Orthorhombic Tl2Ga2P2SbAs from first principles

This crystal was derived from InGaPAs (Pmm2; itself made from GaAs by substitution) by making a 1 + 1 superlattice of As and Sb (001) planes ({001} on the underlying tetragonal axes), then replacing In by Tl.

How was it computed?
We optimised the atoms and lattice with plane-wave PBE in VASP, keeping the symmetry. For comparison we relaxed it with the machine-learned potential SevenNet-0.

Computing times, on virtual CPUs of a shared server
Method | k-points | One run
PBE (VASP) | 9×8×3 | not given
MS2 (GPAW) | 9×8×3 | 3.1 min on 6 CPUs
SevenNet-0 | n/a | under 1 s on 1 CPU
One run is the wall time to compute the 8-atom cell from scratch, at fixed geometry with those k-points, plus any analysis of its bands, orbitals and charges, which differs between methods.

The density of states is a broadened average over interpolated bands, and can be 20% or more from the value at the Fermi level itself. The formation energy's elemental references include orthorhombic P.

Where are the atoms?
data_Tl2Ga2P2SbAs
_symmetry_space_group_name_H-M 'Pmm2'
_symmetry_Int_Tables_number 25
_cell_length_a 4.196
_cell_length_b 4.285
_cell_length_c 12.258
_cell_angle_alpha 90
_cell_angle_beta 90
_cell_angle_gamma 90
loop_
_atom_site_label
_atom_site_fract_x
_atom_site_fract_y
_atom_site_fract_z
P1 0.5 0 0.1038
P2 0.5 0 0.6219
Ga1 0 0 0.999
Ga2 0 0 0.5169
Sb1 0 0.5 0.3889
As1 0 0.5 0.8893
Tl1 0.5 0.5 0.2306
Tl2 0.5 0.5 0.7496

What is known of its stability?
At 0 K, SevenNet-0 finds it unstable, with imaginary vibration in a supercell of 32 atoms (down to 28i cm⁻¹).

What does the calculation predict?
Method | Formation energy (eV/atom) | Volume per atom (Å³) | Bulk modulus (GPa) | Density of states at E_F (states/eV per atom)
PBE | −0.018 | 27.54 | n/a | 0.09
SevenNet-0 | −0.054 | 28.02 | 47 | n/a

It has no band gap in PBE.